Crystal record: W2Mo2Se6TeS (P3m1)

This crystal was built from WMoSe3Te (P3m1; itself made from WSe2 by substitution) by replacing 50% of the Te by S in an ordered pattern. Its cell repeats the parent's along one axis only, so it is a superlattice, whose gap and energy can be far from those of a well-mixed alloy.

How was it computed?
The geometry is from PBE+D3(BJ) (our DFT code, 420 eV cutoff) under symmetry constraints. Single-point runs followed with the hybrid HSE06@PBE (GPAW).

Computing times, on virtual CPUs of a shared Intel Xeon (Granite Rapids) server
Method | k-points | One run
PBE+D3(BJ) (our DFT code) | 8×8×1 | not given
GLLB-SC (GPAW) | 8×8×1 | 2.2 min on 2 CPUs
HSE06@PBE (GPAW) | 5×5×1 | 3.1 min on 2 CPUs
One run is the wall time to compute the 12-atom cell from scratch, at fixed geometry with those k-points, plus any analysis of its bands, orbitals and charges, which differs between methods.

Spin-orbit coupling is left out of the properties listed below, though the crystal holds Te and W. The formation energy's elemental references include the S8 molecule.

Where are the atoms?
The crystal is trigonal (P3m1). Its primitive cell in fractional coordinates:
a, b, c = 3.287, 3.287, 25.624 Å; α, β, γ = 90°, 90°, 120°
Se 0.6667 0.3333 0.1965
Se 0.6667 0.3333 0.6856
Se 0.3333 0.6667 0.3147
Se 0.3333 0.6667 0.8031
Se 0.6667 0.3333 0.0652
Se 0.6667 0.3333 0.5544
Mo 0.6667 0.3333 0.3803
Mo 0.6667 0.3333 0.8678
S 0.3333 0.6667 0.4391
Te 0.3333 0.6667 0.9425
W 0.3333 0.6667 0.1309
W 0.3333 0.6667 0.62

What does the calculation predict?
Property | Method and value
Band gap (eV) | PBE+D3(BJ) gives 0.32, HSE06@PBE gives 0.84
Formation energy (eV/atom) | PBE+D3(BJ) gives −0.592
Volume per atom (Å³) | PBE+D3(BJ) gives 19.99
Bulk modulus (GPa) | PBE+D3(BJ) gives 56

In PBE+D3(BJ) the gap is indirect; the valence edge is mainly W d and Se p; the conduction edge is mainly Mo d. Local-orbital optB88-vdW in the program CP2K disagrees on the volume per atom, giving 21.68 Å³.

What is known of its stability?
At 0 K, PBE+D3(BJ) finds no imaginary vibration at the zone centre.